Monoclinic K3MnGe2O7 from first principles

The starting structure is that of Cs3AlGe2O7 (C2/c), with Al replaced by Mn, and Cs replaced by K.

VASP relaxed the atoms and the lattice in PBE+U, with PBE PAW potentials (O, K_sv, Mn_pv, Ge_d), a 520 eV cutoff, Gaussian smearing of 0.05 eV, U = 3.9 eV on Mn d and 4×4×4 k-points along the computed cell's own vectors. r2SCAN was run once at that geometry, with no U, from the same starting spins. The spins are collinear and spin–orbit coupling is left out, so no moment has an orbital part. An atom's moment is the part within a sphere round it, so the atoms' moments needn't add up to the cell's. In a test, such moments on V to Ni lay typically 0.2 to 0.4 μB from measured ordered moments. In a test, a search of spin orders like the one below ended with antiparallel spins for three in four known antiferromagnets, and with parallel ones for seven in eight ferromagnets.

Computing times, on virtual CPUs of a shared server
Method | k-points | Work | Runs | Total CPU time
PBE+U (VASP) | 4×4×4 | 1 cell of 26 atoms, relaxed | 3 | 4.1 h
r2SCAN (VASP) | 4×4×4 | 1 cell of 26 atoms, fixed geometry | 1 | 3.1 h
A total includes any relaxation, mostly from another method's geometry, and further runs for band edges, spin states, other properties or references, whose cells and meshes can differ.

The PBE+U formation energy is against the pure elements, each relaxed by the same method but with no U on Mn. It includes the fitted corrections of Wang et al. (2021) that the Materials Project uses: −0.687 eV for each O and −1.668 eV for each Mn. In a test on known compounds, such values lay typically 0.05 eV per atom from measured enthalpies, and over 0.18 in one case of ten. It doesn't show whether the crystal is stable against other compounds.

Property | Method and value
Net spin moment of the 26-atom cell | PBE+U gives 8.00 μB, r2SCAN gives 8.00 μB
Formation energy | PBE+U gives −2.076 eV/atom
Volume | PBE+U gives 17.87 Å³ per atom

In PBE+U the state given has parallel spins, and a gap at the computed k-points. Its spins started with sizes of 5 μB on Mn. The crystal was first relaxed from a start with parallel spins, and one other pattern of signs was then tried at that geometry. The first state is the one given. The other had antiparallel spins that cancel, and lay within 1 meV per atom of Mn of it, above or below. So small a difference leaves the true order open. The relaxation kept the symmetry of the atoms and their starting spins. Any distortions of under 0.02 Å were then averaged out.

The crystal is monoclinic (C2/c). Its 26-atom cell in JSON:
{"lattice_angstrom": [[4.3032, -9.0826, 0.1274], [4.3032, 9.0826, 0.1274], [-3.9029, 0.0, 5.8289]], "species": ["O", "O", "O", "O", "O", "O", "O", "O", "O", "O", "O", "O", "O", "O", "K", "K", "K", "K", "K", "K", "Mn", "Mn", "Ge", "Ge", "Ge", "Ge"], "fractional": [[0.2893, 0.3197, 0.6856], [0.3197, 0.2893, 0.1856], [0.5183, 0.7657, 0.4736], [0.6803, 0.7107, 0.8144], [0.0412, 0.732, 0.4627], [0.4817, 0.2343, 0.5264], [0.732, 0.0412, 0.9627], [0.7657, 0.5183, 0.9736], [0.6568, 0.3432, 0.25], [0.7107, 0.6803, 0.3144], [0.268, 0.9588, 0.0373], [0.3432, 0.6568, 0.75], [0.9588, 0.268, 0.5373], [0.2343, 0.4817, 0.0264], [0.4269, 0.0213, 0.7439], [0.026, 0.974, 0.75], [0.0213, 0.4269, 0.2439], [0.974, 0.026, 0.25], [0.9787, 0.5731, 0.7561], [0.5731, 0.9787, 0.2561], [0.5501, 0.4499, 0.75], [0.4499, 0.5501, 0.25], [0.1972, 0.4209, 0.746], [0.5791, 0.8028, 0.754], [0.4209, 0.1972, 0.246], [0.8028, 0.5791, 0.254]]}

Spin moments in μB, in the same order of atoms:
PBE+U: 0.00 0.00 0.01 0.00 −0.01 0.01 −0.01 0.01 0.00 0.00 −0.01 0.00 −0.01 0.01 0.00 0.00 0.00 0.00 0.00 0.00 3.81 3.81 0.01 0.01 0.01 0.01
r2SCAN: 0.03 0.03 0.04 0.03 0.00 0.04 0.00 0.04 0.00 0.03 0.00 0.00 0.00 0.04 0.00 0.00 0.00 0.00 0.00 0.00 3.64 3.64 0.01 0.01 0.01 0.01